Relaxed structures: MnPtGe

Films of MnPtGe with (11-20) faces were cut to different thicknesses. Each has the bulk's composition, and bare surfaces. Indices refer to the conventional cell of the ordered crystal (P-6m2). The in-plane lattice was held at the bulk's, and all atoms relaxed.

The (11-20) surface of MnPtGe (P-6m2), 4.2 Å film, spin-polarized, relaxed in PBEsol (our DFT code):
6
Lattice="2.8301 0 0 0 7.3357 0 0 0 15.1181" pbc="T T F"
Ge 1.415 6.043 6.29
Pt 1.415 1.337 6.559
Mn 0 3.623 6.739
Mn 0 7.291 8.379
Pt 1.415 5.005 8.559
Ge 1.415 2.375 8.828

The (11-20) surface of MnPtGe (P-6m2), 4.2 Å film, spin-polarized, relaxed in r2SCAN (VASP):
6
Lattice="2.9336 0 0 0 7.4021 0 0 0 15.1181" pbc="T T F"
Ge 1.467 6.117 6.278
Pt 1.467 1.334 6.586
Mn 0 3.653 6.708
Mn 0 7.354 8.41
Pt 1.467 5.035 8.532
Ge 1.467 2.416 8.84

The (11-20) surface of MnPtGe (P-6m2), 6.4 Å film, spin-polarized, relaxed in PBEsol (our DFT code):
9
Lattice="2.8301 0 0 0 7.3357 0 0 0 17.2361" pbc="T T F"
Ge 1.415 5.992 6.244
Pt 1.415 1.171 6.641
Mn 0 3.661 6.708
Mn 0 0.001 8.618
Ge 1.415 2.589 8.618
Pt 1.415 5.104 8.618
Mn 0 3.661 10.528
Pt 1.415 1.171 10.595
Ge 1.415 5.992 10.992

The (11-20) surface of MnPtGe (P-6m2), 6.4 Å film, spin-polarized, relaxed in r2SCAN (VASP):
9
Lattice="2.9336 0 0 0 7.4021 0 0 0 17.2361" pbc="T T F"
Ge 1.467 6.096 6.249
Pt 1.467 1.194 6.63
Mn 0 3.668 6.657
Ge 1.467 2.585 8.618
Pt 1.467 5.122 8.618
Mn 0 7.387 8.618
Pt 1.467 1.194 10.606
Mn 0 3.668 10.579
Ge 1.467 6.096 10.987

The (11-20) surface of MnPtGe (P-6m2), 8.5 Å film, spin-polarized, relaxed in PBEsol (our DFT code):
12
Lattice="2.8301 0 0 0 7.3357 0 0 0 19.3542" pbc="T T F"
Ge 1.415 5.941 6.254
Pt 1.415 1.091 6.609
Mn 0 3.656 6.714
Ge 1.415 2.55 8.566
Pt 1.415 5.054 8.641
Mn 0 0.046 8.669
Pt 1.415 1.386 10.714
Mn 0 3.714 10.685
Ge 1.415 6.218 10.788
Mn 0 7.324 12.641
Pt 1.415 4.759 12.745
Ge 1.415 2.273 13.1

The (11-20) surface of MnPtGe (P-6m2), 8.5 Å film, spin-polarized, relaxed in r2SCAN (VASP):
12
Lattice="2.9336 0 0 0 7.4021 0 0 0 19.3542" pbc="T T F"
Ge 1.467 6.069 6.238
Pt 1.467 1.171 6.594
Mn 0 3.664 6.623
Mn 0 0.011 8.587
Ge 1.467 2.544 8.613
Pt 1.467 5.046 8.603
Ge 1.467 6.245 10.741
Pt 1.467 1.345 10.751
Mn 0 3.712 10.767
Mn 0 7.365 12.731
Pt 1.467 4.873 12.76
Ge 1.467 2.368 13.116

The (11-20) surface of MnPtGe (P-6m2), 10.6 Å film, spin-polarized, relaxed in PBEsol (our DFT code):
15
Lattice="2.8301 0 0 0 7.3357 0 0 0 21.4722" pbc="T T F"
Ge 1.415 5.947 6.229
Pt 1.415 1.111 6.616
Mn 0 3.592 6.686
Mn 0 0.017 8.648
Ge 1.415 2.528 8.62
Pt 1.415 5.018 8.576
Pt 1.415 1.302 10.736
Mn 0 3.782 10.736
Ge 1.415 6.17 10.736
Mn 0 0.017 12.824
Ge 1.415 2.528 12.852
Pt 1.415 5.018 12.896
Mn 0 3.592 14.786
Pt 1.415 1.111 14.856
Ge 1.415 5.947 15.243

The (11-20) surface of MnPtGe (P-6m2), 10.6 Å film, spin-polarized, relaxed in r2SCAN (VASP):
15
Lattice="2.9336 0 0 0 7.4021 0 0 0 21.4722" pbc="T T F"
Ge 1.467 6.068 6.204
Pt 1.467 1.165 6.606
Mn 0 3.642 6.63
Ge 1.467 2.537 8.636
Pt 1.467 5.043 8.557
Mn 0 7.396 8.579
Pt 1.467 1.254 10.736
Mn 0 3.774 10.736
Ge 1.467 6.188 10.736
Ge 1.467 2.537 12.836
Pt 1.467 5.043 12.915
Mn 0 7.396 12.893
Mn 0 3.642 14.842
Pt 1.467 1.165 14.867
Ge 1.467 6.068 15.268
